Magnetic moments of La5Ni6Ga11 (Cmmm)

The starting structure is that of La5Ni6In11 (Cmmm), with In replaced by Ga.

VASP relaxed the atoms and the lattice in PBE, with PBE PAW potentials (Ni_pv, Ga_d, La), a 520 eV cutoff, Gaussian smearing of 0.1 eV and 3×3×6 k-points along the computed cell's own vectors. The spins are collinear and spin–orbit coupling is left out, so no moment has an orbital part. An atom's moment is the part within a sphere round it, so the atoms' moments needn't add up to the cell's.

Computing times, on virtual CPUs of a shared server
Method | k-points | Work | Runs | Total CPU time
PBE (VASP) | 3×3×6 | 1 cell of 22 atoms, relaxed | 5 | 10 h
A total includes any relaxation, mostly from another method's geometry, and further runs for band edges, spin states, other properties or references, whose cells and meshes can differ.

The PBE formation energy is against the pure elements, each relaxed by the same method, and has no fitted corrections. In a test on known compounds, such values lay typically 0.05 eV per atom from measured enthalpies, and over 0.18 in one case of ten. It doesn't show whether the crystal is stable against other compounds.

The crystal is orthorhombic (Cmmm). Its 22-atom cell in JSON:
{"lattice_angstrom": [[7.0386, -6.8613, 0.0], [7.0386, 6.8613, 0.0], [0.0, 0.0, 4.2406]], "species": ["Ni", "Ni", "Ni", "Ni", "Ni", "Ni", "Ga", "Ga", "Ga", "Ga", "Ga", "Ga", "Ga", "Ga", "Ga", "Ga", "Ga", "La", "La", "La", "La", "La"], "fractional": [[0.2724, 0.451, 0.0], [0.7276, 0.549, 0.0], [0.549, 0.7276, 0.0], [0.451, 0.2724, 0.0], [0.0888, 0.0888, 0.5], [0.9112, 0.9112, 0.5], [0.163, 0.5365, 0.5], [0.837, 0.4635, 0.5], [0.4635, 0.837, 0.5], [0.5365, 0.163, 0.5], [0.6981, 0.3019, 0.0], [0.3019, 0.6981, 0.0], [0.1698, 0.8302, 0.5], [0.8302, 0.1698, 0.5], [0.2743, 0.2743, 0.5], [0.7257, 0.7257, 0.5], [0.0, 0.0, 0.0], [0.0268, 0.3143, 0.0], [0.9732, 0.6857, 0.0], [0.6857, 0.9732, 0.0], [0.3143, 0.0268, 0.0], [0.5, 0.5, 0.5]]}

Spin moments in μB, in the same order of atoms:
PBE: 0.00 0.00 0.00 0.00 0.00 0.00 0.00 0.00 0.00 0.00 0.00 0.00 0.00 0.00 0.00 0.00 0.00 0.00 0.00 0.00 0.00 0.00

Property | Method and value
Net spin moment of the 22-atom cell | PBE gives 0.00 μB
Formation energy | PBE gives −0.590 eV/atom
Volume | PBE gives 18.62 Å³ per atom

In PBE the state given has no atom with a moment of 0.1 μB or more, and no gap or one of under 0.1 eV. Its spins started with sizes of 1.5 μB on Ni. The crystal was first relaxed from a start with parallel spins, and two other patterns of signs were then tried at that geometry. Both ended with much the same moments as the first. An order that wasn't tried may lie lower. The relaxation kept the symmetry of the atoms and their starting spins. Any distortions of under 0.02 Å were then averaged out.